Computed properties of Fe2CoAu (Pmmm)

The starting structure is that of FePd (P4/mmm), with Pd replaced by equal parts of Co and Au in one ordered arrangement.

We optimised the atoms and lattice with plane-wave PBEsol in VASP, keeping the symmetry. For comparison we relaxed it with the machine-learned potential MACE-MPA-0.

Computing times, on virtual CPUs of a shared server
Method | k-points | One run
PBEsol (VASP) | 14×11×7 | 2.9 min on 2 CPUs
MACE-MPA-0 | n/a | under 1 s on 1 CPU
One run is the wall time to compute the 4-atom cell from scratch, at fixed geometry with those k-points, plus any analysis of its bands, orbitals and charges, which differs between methods.

The density of states is a broadened average over interpolated bands, and can be 20% or more from the value at the Fermi level itself. The Fermi velocity is from interpolated bands, which at times puts it 10 to 20% too low. The spins were started parallel, and another order may lie lower.

data_Fe2CoAu
_symmetry_space_group_name_H-M 'Pmmm'
_symmetry_Int_Tables_number 47
_cell_length_a 2.688
_cell_length_b 3.474
_cell_length_c 5.394
_cell_angle_alpha 90
_cell_angle_beta 90
_cell_angle_gamma 90
loop_
_atom_site_label
_atom_site_fract_x
_atom_site_fract_y
_atom_site_fract_z
Fe1 0 0 0.2858
Co1 0.5 0.5 0.5
Au1 0.5 0.5 0

At 0 K, MACE-MPA-0 finds it unstable, with imaginary vibration in a supercell of 16 atoms (down to 37i cm⁻¹). In PBEsol it is unstable against its elements.

Formation energy (eV/atom): PBEsol gives 0.105, MACE-MPA-0 gives 0.112
Spin moment per atom (μB): PBEsol gives 1.71
Volume per atom (Å³): PBEsol gives 12.59, MACE-MPA-0 gives 13.40
Bulk modulus (GPa): MACE-MPA-0 gives 156
Density of states at E_F (states/eV per atom): PBEsol gives 0.74
Mean Fermi velocity (10⁵ m/s): PBEsol gives 3.2

It has no band gap in PBEsol, and the states at the Fermi level are mainly Fe d and Co d.